Relaxed structures: Cu2MnSnS4

A uniaxial stress strained Cu2MnSnS4 along [001]. Positive strain is tensile. The atoms and the rest of the lattice relaxed, so that the only stress is the imposed one.

Cu2MnSnS4 (I-42m), -1% uniaxial strain along [001], spin-polarized, relaxed in PBEsol (VASP):
{"group": "I-42m", "cell": {"a": 5.439, "c": 10.578}, "sites": [["Cu", "4d", 0, 0.5, 0.25], ["Mn", "2a", 0, 0, 0], ["S", "8i", 0.2413, 0.2413, 0.8644], ["Sn", "2b", 0, 0, 0.5]]}

Cu2MnSnS4 (I-42m), -0.5% uniaxial strain along [001], spin-polarized, relaxed in PBEsol (VASP):
{"group": "I-42m", "cell": {"a": 5.429, "c": 10.631}, "sites": [["Cu", "4d", 0, 0.5, 0.25], ["Mn", "2a", 0, 0, 0], ["S", "8i", 0.2412, 0.2412, 0.8645], ["Sn", "2b", 0, 0, 0.5]]}

Cu2MnSnS4 (I-42m), +0.5% uniaxial strain along [001], spin-polarized, relaxed in PBEsol (VASP):
{"group": "I-42m", "cell": {"a": 5.408, "c": 10.738}, "sites": [["Cu", "4d", 0, 0.5, 0.25], ["Mn", "2a", 0, 0, 0], ["S", "8i", 0.2412, 0.2412, 0.8647], ["Sn", "2b", 0, 0, 0.5]]}

Cu2MnSnS4 (I-42m), +1% uniaxial strain along [001], spin-polarized, relaxed in PBEsol (VASP):
{"group": "I-42m", "cell": {"a": 5.397, "c": 10.792}, "sites": [["Cu", "4d", 0, 0.5, 0.25], ["Mn", "2a", 0, 0, 0], ["S", "8i", 0.2412, 0.2412, 0.8647], ["Sn", "2b", 0, 0, 0.5]]}

Cu2MnSnS4 (I-42m), +1% uniaxial strain along [001], other dimensions held, spin-polarized, relaxed in PBEsol (VASP):
{"group": "I-42m", "cell": {"a": 5.418, "c": 10.792}, "sites": [["Cu", "4d", 0, 0.5, 0.25], ["Mn", "2a", 0, 0, 0], ["S", "8i", 0.2415, 0.2415, 0.8648], ["Sn", "2b", 0, 0, 0.5]]}
